Relaxed structures: Ta2Ti3C5

Films of Ta2Ti3C5 were cut with (001) or (010) faces. Each has the bulk's composition, and bare surfaces. Indices refer to the conventional cell of the ordered crystal (Immm). On the cubic axes of the simpler crystal in which Ti and Ta aren't told apart, (001) is of the type {110} and (010) is of the type {100}. The in-plane lattice was held at the bulk's, and all atoms relaxed.

Ta2Ti3C5 (Immm), relaxed in r2SCAN+D3(BJ)-ATM:
{"group": "Immm", "cell": {"a": 3.095, "b": 4.377, "c": 15.471}, "sites": [["C", "2d", 0, 0.5, 0], ["C", "4j", 0, 0.5, 0.2014], ["C", "4j", 0, 0.5, 0.4001], ["Ta", "4i", 0, 0, 0.3991], ["Ti", "2a", 0, 0, 0], ["Ti", "4i", 0, 0, 0.2012]]}

The (001) surface of Ta2Ti3C5 (Immm), 7.7 Å film, relaxed in r2SCAN:
10
Lattice="4.3872 0 0 0 3.102 0 0 0 19.2148" pbc="T T F"
C 0 1.551 6.526
Ti 2.194 1.551 6.674
Ta 0 0 7.986
C 2.194 0 8.01
C 0 1.551 9.607
Ti 2.194 1.551 9.607
Ta 0 0 11.228
C 2.194 0 11.205
Ti 2.194 1.551 12.541
C 0 1.551 12.688

The (001) surface of Ta2Ti3C5 (Immm), 7.7 Å film, relaxed in PBEsol:
10
Lattice="4.3599 0 0 0 3.0816 0 0 0 19.2148" pbc="T T F"
C 0 1.541 6.534
Ti 2.18 1.541 6.692
Ta 0 0 8.005
C 2.18 0 8.028
C 0 1.541 9.607
Ti 2.18 1.541 9.607
Ta 0 0 11.21
C 2.18 0 11.187
Ti 2.18 1.541 12.523
C 0 1.541 12.681

The (001) surface of Ta2Ti3C5 (Immm), 7.7 Å film, relaxed in r2SCAN+D3(BJ)-ATM:
10
Lattice="4.3775 0 0 0 3.095 0 0 0 19.2148" pbc="T T F"
C 0 1.547 6.527
Ti 2.189 1.547 6.677
Ta 0 0 7.991
C 2.189 0 8.013
C 0 1.547 9.607
Ti 2.189 1.547 9.607
Ta 0 0 11.224
C 2.189 0 11.201
Ti 2.189 1.547 12.538
C 0 1.547 12.688

The (010) surface of Ta2Ti3C5 (Immm), 8.7 Å film, relaxed in r2SCAN+D3(BJ)-ATM:
40
Lattice="15.4711 0 0 0 3.095 0 0 0 19.5399" pbc="T T F"
C 0 0 6.427
C 3.117 0 6.451
C 6.193 0 6.478
C 9.278 0 6.478
C 12.354 0 6.451
Ta 1.57 1.547 6.601
Ti 4.654 1.547 6.586
Ti 7.736 1.547 6.582
Ti 10.817 1.547 6.586
Ta 13.901 1.547 6.601
C 1.549 1.547 8.634
C 13.922 1.547 8.634
Ti 0 0 8.708
Ti 3.133 0 8.707
Ta 6.183 0 8.711
Ta 9.288 0 8.711
Ti 12.338 0 8.707
C 4.62 1.547 8.658
C 7.736 1.547 8.66
C 10.851 1.547 8.658
Ta 1.552 1.547 10.829
Ti 4.603 1.547 10.833
Ti 7.736 1.547 10.832
Ti 10.869 1.547 10.833
Ta 13.919 1.547 10.829
C 0 0 10.88
C 3.115 0 10.882
C 6.187 0 10.906
C 9.284 0 10.906
C 12.356 0 10.882
Ta 6.166 0 12.939
Ta 9.306 0 12.939
Ti 0 0 12.958
Ti 3.082 0 12.954
Ti 12.389 0 12.954
C 1.542 1.547 13.062
C 4.619 1.547 13.089
C 7.736 1.547 13.113
C 10.852 1.547 13.089
C 13.929 1.547 13.062
